Relaxed structures: B4N2AsP

Hydrostatic pressure was applied to B4N2AsP. The atoms and the lattice relaxed at each pressure.

B4N2AsP (Pm), relaxed in AM05 (VASP):
{"group": "Pm", "cell": {"a": 4.784, "b": 2.906, "c": 5.155, "beta": 90.02}, "sites": [["As", "1a", 0.632, 0, 0.578], ["B", "1a", 0.0399, 0, 0.6397], ["B", "1a", 0.4701, 0, 0.944], ["B", "1b", 0.5186, 0.5, 0.349], ["B", "1b", 0.9718, 0.5, 0.066], ["N", "1a", 0.1186, 0, 0.9389], ["N", "1b", 0.6166, 0.5, 0.0624], ["P", "1b", 0.1324, 0.5, 0.422]]}

B4N2AsP (Pm), relaxed in r2SCAN+rVV10 (our DFT code):
{"group": "Pm", "cell": {"a": 4.811, "b": 2.927, "c": 5.142, "beta": 90.02}, "sites": [["As", "1a", 0.6327, 0, 0.5777], ["B", "1a", 0.0374, 0, 0.6365], ["B", "1a", 0.4706, 0, 0.9417], ["B", "1b", 0.5184, 0.5, 0.3531], ["B", "1b", 0.9724, 0.5, 0.0671], ["N", "1a", 0.1188, 0, 0.9369], ["N", "1b", 0.6164, 0.5, 0.0646], ["P", "1b", 0.1334, 0.5, 0.4223]]}

B4N2AsP (Pm), relaxed in HSE12s (our DFT code):
{"group": "Pm", "cell": {"a": 4.774, "b": 2.908, "c": 5.124, "beta": 90.0}, "sites": [["As", "1a", 0.6324, 0, 0.577], ["B", "1a", 0.0386, 0, 0.6389], ["B", "1a", 0.47, 0, 0.9425], ["B", "1b", 0.5197, 0.5, 0.351], ["B", "1b", 0.9716, 0.5, 0.0661], ["N", "1a", 0.1183, 0, 0.9382], ["N", "1b", 0.6161, 0.5, 0.0632], ["P", "1b", 0.1333, 0.5, 0.423]]}

B4N2AsP (Pm), at 1.5 GPa, relaxed in r2SCAN (our DFT code):
{"group": "Pm", "cell": {"a": 4.806, "b": 2.924, "c": 5.137, "beta": 90.02}, "sites": [["As", "1a", 0.6326, 0, 0.5777], ["B", "1a", 0.0373, 0, 0.6364], ["B", "1a", 0.4706, 0, 0.9417], ["B", "1b", 0.5183, 0.5, 0.3532], ["B", "1b", 0.9725, 0.5, 0.0672], ["N", "1a", 0.1188, 0, 0.9369], ["N", "1b", 0.6164, 0.5, 0.0647], ["P", "1b", 0.1334, 0.5, 0.4223]]}

B4N2AsP (Pm), at 1.5 GPa, relaxed in PBEsol (our DFT code):
{"group": "Pm", "cell": {"a": 4.775, "b": 2.9, "c": 5.141, "beta": 90.01}, "sites": [["As", "1a", 0.6322, 0, 0.5781], ["B", "1a", 0.0393, 0, 0.6396], ["B", "1a", 0.4702, 0, 0.9436], ["B", "1b", 0.5188, 0.5, 0.3495], ["B", "1b", 0.9718, 0.5, 0.0659], ["N", "1a", 0.1186, 0, 0.9388], ["N", "1b", 0.6167, 0.5, 0.0625], ["P", "1b", 0.1324, 0.5, 0.4219]]}

B4N2AsP (Pm), at 1.5 GPa, relaxed in AM05 (VASP):
{"group": "Pm", "cell": {"a": 4.772, "b": 2.898, "c": 5.146, "beta": 90.02}, "sites": [["As", "1a", 0.632, 0, 0.578], ["B", "1a", 0.04, 0, 0.6401], ["B", "1a", 0.4701, 0, 0.9441], ["B", "1b", 0.5185, 0.5, 0.3485], ["B", "1b", 0.9718, 0.5, 0.0659], ["N", "1a", 0.1186, 0, 0.9393], ["N", "1b", 0.6168, 0.5, 0.062], ["P", "1b", 0.1323, 0.5, 0.422]]}

B4N2AsP (Pm), at 1.5 GPa, relaxed in r2SCAN+rVV10 (our DFT code):
{"group": "Pm", "cell": {"a": 4.8, "b": 2.919, "c": 5.133, "beta": 90.02}, "sites": [["As", "1a", 0.6326, 0, 0.5777], ["B", "1a", 0.0374, 0, 0.6369], ["B", "1a", 0.4706, 0, 0.9418], ["B", "1b", 0.5184, 0.5, 0.3527], ["B", "1b", 0.9724, 0.5, 0.0671], ["N", "1a", 0.1188, 0, 0.9373], ["N", "1b", 0.6165, 0.5, 0.0642], ["P", "1b", 0.1333, 0.5, 0.4223]]}

B4N2AsP (Pm), at 1.5 GPa, relaxed in HSE06 (our DFT code):
{"group": "Pm", "cell": {"a": 4.777, "b": 2.908, "c": 5.126, "beta": 90.01}, "sites": [["As", "1a", 0.6322, 0, 0.5773], ["B", "1a", 0.0385, 0, 0.6386], ["B", "1a", 0.4702, 0, 0.9426], ["B", "1b", 0.5194, 0.5, 0.3512], ["B", "1b", 0.9719, 0.5, 0.0661], ["N", "1a", 0.1184, 0, 0.9383], ["N", "1b", 0.6163, 0.5, 0.0631], ["P", "1b", 0.1331, 0.5, 0.4227]]}

B4N2AsP (Pm), at 3 GPa, relaxed in r2SCAN (our DFT code):
{"group": "Pm", "cell": {"a": 4.795, "b": 2.916, "c": 5.128, "beta": 90.02}, "sites": [["As", "1a", 0.6325, 0, 0.5776], ["B", "1a", 0.0374, 0, 0.6368], ["B", "1a", 0.4707, 0, 0.9418], ["B", "1b", 0.5183, 0.5, 0.3528], ["B", "1b", 0.9724, 0.5, 0.0671], ["N", "1a", 0.1188, 0, 0.9373], ["N", "1b", 0.6165, 0.5, 0.0642], ["P", "1b", 0.1333, 0.5, 0.4223]]}

B4N2AsP (Pm), at 3 GPa, relaxed in PBEsol (our DFT code):
{"group": "Pm", "cell": {"a": 4.764, "b": 2.892, "c": 5.132, "beta": 90.01}, "sites": [["As", "1a", 0.6321, 0, 0.5781], ["B", "1a", 0.0393, 0, 0.64], ["B", "1a", 0.4702, 0, 0.9437], ["B", "1b", 0.5188, 0.5, 0.3491], ["B", "1b", 0.9718, 0.5, 0.0659], ["N", "1a", 0.1186, 0, 0.9392], ["N", "1b", 0.6168, 0.5, 0.0621], ["P", "1b", 0.1323, 0.5, 0.4219]]}

B4N2AsP (Pm), at 3 GPa, relaxed in AM05 (VASP):
{"group": "Pm", "cell": {"a": 4.761, "b": 2.89, "c": 5.138, "beta": 90.02}, "sites": [["As", "1a", 0.6319, 0, 0.578], ["B", "1a", 0.0401, 0, 0.6405], ["B", "1a", 0.4702, 0, 0.9442], ["B", "1b", 0.5185, 0.5, 0.3481], ["B", "1b", 0.9718, 0.5, 0.0659], ["N", "1a", 0.1186, 0, 0.9397], ["N", "1b", 0.6169, 0.5, 0.0616], ["P", "1b", 0.1321, 0.5, 0.422]]}

B4N2AsP (Pm), at 3 GPa, relaxed in r2SCAN+rVV10 (our DFT code):
{"group": "Pm", "cell": {"a": 4.788, "b": 2.911, "c": 5.124, "beta": 90.02}, "sites": [["As", "1a", 0.6325, 0, 0.5776], ["B", "1a", 0.0375, 0, 0.6372], ["B", "1a", 0.4707, 0, 0.9418], ["B", "1b", 0.5183, 0.5, 0.3524], ["B", "1b", 0.9723, 0.5, 0.0671], ["N", "1a", 0.1188, 0, 0.9377], ["N", "1b", 0.6166, 0.5, 0.0638], ["P", "1b", 0.1332, 0.5, 0.4224]]}

B4N2AsP (Pm), at 3 GPa, relaxed in HSE06 (our DFT code):
{"group": "Pm", "cell": {"a": 4.766, "b": 2.901, "c": 5.117, "beta": 90.01}, "sites": [["As", "1a", 0.6322, 0, 0.5772], ["B", "1a", 0.0385, 0, 0.639], ["B", "1a", 0.4703, 0, 0.9427], ["B", "1b", 0.5194, 0.5, 0.3508], ["B", "1b", 0.9719, 0.5, 0.0661], ["N", "1a", 0.1184, 0, 0.9387], ["N", "1b", 0.6164, 0.5, 0.0627], ["P", "1b", 0.1329, 0.5, 0.4228]]}

B4N2AsP (Pm), at 4.5 GPa, relaxed in r2SCAN (our DFT code):
{"group": "Pm", "cell": {"a": 4.784, "b": 2.909, "c": 5.119, "beta": 90.02}, "sites": [["As", "1a", 0.6325, 0, 0.5776], ["B", "1a", 0.0375, 0, 0.6371], ["B", "1a", 0.4707, 0, 0.9418], ["B", "1b", 0.5183, 0.5, 0.3524], ["B", "1b", 0.9724, 0.5, 0.0671], ["N", "1a", 0.1189, 0, 0.9377], ["N", "1b", 0.6166, 0.5, 0.0638], ["P", "1b", 0.1331, 0.5, 0.4224]]}

B4N2AsP (Pm), at 4.5 GPa, relaxed in PBEsol (our DFT code):
{"group": "Pm", "cell": {"a": 4.753, "b": 2.884, "c": 5.124, "beta": 90.01}, "sites": [["As", "1a", 0.632, 0, 0.5781], ["B", "1a", 0.0394, 0, 0.6404], ["B", "1a", 0.4703, 0, 0.9438], ["B", "1b", 0.5188, 0.5, 0.3487], ["B", "1b", 0.9718, 0.5, 0.0659], ["N", "1a", 0.1187, 0, 0.9396], ["N", "1b", 0.617, 0.5, 0.0617], ["P", "1b", 0.1321, 0.5, 0.4219]]}

B4N2AsP (Pm), at 4.5 GPa, relaxed in AM05 (VASP):
{"group": "Pm", "cell": {"a": 4.75, "b": 2.882, "c": 5.13, "beta": 90.02}, "sites": [["As", "1a", 0.6318, 0, 0.578], ["B", "1a", 0.0402, 0, 0.6409], ["B", "1a", 0.4702, 0, 0.9443], ["B", "1b", 0.5184, 0.5, 0.3476], ["B", "1b", 0.9718, 0.5, 0.0659], ["N", "1a", 0.1187, 0, 0.9401], ["N", "1b", 0.617, 0.5, 0.0612], ["P", "1b", 0.132, 0.5, 0.422]]}

B4N2AsP (Pm), at 4.5 GPa, relaxed in r2SCAN+rVV10 (our DFT code):
{"group": "Pm", "cell": {"a": 4.778, "b": 2.903, "c": 5.115, "beta": 90.02}, "sites": [["As", "1a", 0.6324, 0, 0.5776], ["B", "1a", 0.0376, 0, 0.6376], ["B", "1a", 0.4707, 0, 0.9419], ["B", "1b", 0.5183, 0.5, 0.352], ["B", "1b", 0.9723, 0.5, 0.0671], ["N", "1a", 0.1189, 0, 0.9381], ["N", "1b", 0.6167, 0.5, 0.0634], ["P", "1b", 0.1331, 0.5, 0.4224]]}

B4N2AsP (Pm), at 4.5 GPa, relaxed in HSE06 (our DFT code):
{"group": "Pm", "cell": {"a": 4.756, "b": 2.894, "c": 5.108, "beta": 90.01}, "sites": [["As", "1a", 0.6321, 0, 0.5772], ["B", "1a", 0.0386, 0, 0.6393], ["B", "1a", 0.4703, 0, 0.9427], ["B", "1b", 0.5194, 0.5, 0.3505], ["B", "1b", 0.9719, 0.5, 0.0661], ["N", "1a", 0.1184, 0, 0.9391], ["N", "1b", 0.6165, 0.5, 0.0623], ["P", "1b", 0.1328, 0.5, 0.4228]]}

B4N2AsP (Pm), at 4.5 GPa, relaxed in HSE12s (our DFT code):
{"group": "Pm", "cell": {"a": 4.743, "b": 2.887, "c": 5.098, "beta": 90.0}, "sites": [["As", "1a", 0.6322, 0, 0.5768], ["B", "1a", 0.0388, 0, 0.6399], ["B", "1a", 0.4701, 0, 0.9426], ["B", "1b", 0.5196, 0.5, 0.35], ["B", "1b", 0.9716, 0.5, 0.0661], ["N", "1a", 0.1183, 0, 0.9393], ["N", "1b", 0.6164, 0.5, 0.0621], ["P", "1b", 0.1329, 0.5, 0.4232]]}
